Relaxed structures: Ge5SiAsP5

The amount of S in a sheet of Ge5SiAsP5 was varied, by putting it in place of one P atom (site 2 of 5) in cells of 36, 24 and 12 atoms. In each cell the atoms and the in-plane lattice relaxed.

A sheet of Ge5SiAsP5, relaxed in PBE:
12
Lattice="10.884 -0.0019 0 -0.614 3.606 0 0 0 17.9695" pbc="T T F"
As 8.104 1.38 6.472
P 0.903 0.154 7.375
P 4.513 2.624 7.352
Ge 6.804 3.014 7.76
Ge 10.088 1.718 7.906
Ge 4.447 0.757 8.818
Ge 2.08 0.354 9.454
Si 6.77 3.008 10.183
Ge 9.937 1.692 10.385
P 5.814 0.99 10.775
P 1.322 2.08 10.903
P 8.611 3.322 11.479

S substituting for P (site 2 of 5) in a sheet of Ge5SiAsP5, 6.67% S, relaxed in PBE:
36
Lattice="1.8657 -10.9566 0 9.5646 7.2658 0 0 0 17.9695" pbc="T T F"
As 8.687 -2.305 6.442
As 7.434 5.05 6.442
As 8.04 1.369 6.471
P 2.137 -7.15 7.403
P 5.697 -4.667 7.377
P 1.516 -3.502 7.403
P 5.094 -1.045 7.37
P 0.918 0.156 7.422
P 4.461 2.672 7.37
Ge 7.392 -0.649 7.721
Ge 6.76 3.059 7.721
Ge 7.995 -4.276 7.756
Ge 10.64 -1.949 7.919
Ge 10.01 1.705 7.921
Ge 9.395 5.361 7.919
Ge 4.39 0.748 8.727
Ge 5.658 -6.533 8.843
Ge 5.042 -2.92 8.843
Ge 3.3 -6.949 9.487
Ge 2.68 -3.307 9.487
Ge 2.058 0.35 9.527
Si 7.359 -0.756 10.131
Si 6.694 3.149 10.131
Si 7.941 -4.285 10.177
Ge 10.46 -1.984 10.4
Ge 9.828 1.674 10.398
Ge 9.214 5.334 10.4
S 5.92 1.008 10.56
P 7.019 -6.298 10.791
P 6.405 -2.69 10.791
P 3.167 -8.844 10.935
P 2.529 -5.207 10.926
P 1.927 -1.563 10.935
P 9.767 -3.974 11.492
P 9.134 -0.333 11.474
P 8.509 3.338 11.474

S substituting for P (site 2 of 5) in a sheet of Ge5SiAsP5, 10% S, relaxed in PBE:
24
Lattice="10.8638 0.0058 0 -1.2208 7.3002 0 0 0 17.9695" pbc="T T F"
As 7.515 5.067 6.427
As 8.088 1.414 6.484
P 0.892 0.143 7.419
P 4.51 2.719 7.362
P 0.278 3.786 7.409
P 3.901 6.271 7.362
Ge 6.802 3.101 7.729
Ge 6.197 6.688 7.725
Ge 10.062 1.74 7.934
Ge 9.46 5.395 7.92
Ge 4.41 0.777 8.732
Ge 3.82 4.429 8.854
Ge 2.056 0.339 9.518
Ge 1.451 3.991 9.493
Si 6.753 3.165 10.143
Si 6.182 6.597 10.141
Ge 9.891 1.704 10.412
Ge 9.285 5.356 10.405
S 5.988 1.061 10.586
P 5.189 4.671 10.811
P 1.293 2.103 10.947
P 0.693 5.731 10.939
P 8.564 3.36 11.484
P 7.955 6.998 11.488

S substituting for P (site 2 of 5) in a sheet of Ge5SiAsP5, 20% S, relaxed in PBE:
12
Lattice="11.6009 0.1294 0 -0.611 3.588 0 0 0 17.9695" pbc="T T F"
As 8.451 1.439 6.622
P 0.637 0.109 7.121
P 4.905 2.681 7.575
Ge 10.61 1.807 7.794
Ge 7.191 3.071 7.942
Ge 4.596 0.783 8.955
Ge 2.062 0.351 9.105
Ge 10.691 1.821 10.266
Si 7.525 3.127 10.355
P 1.366 2.079 10.596
S 6.735 1.147 11.074
P 9.45 3.455 11.458
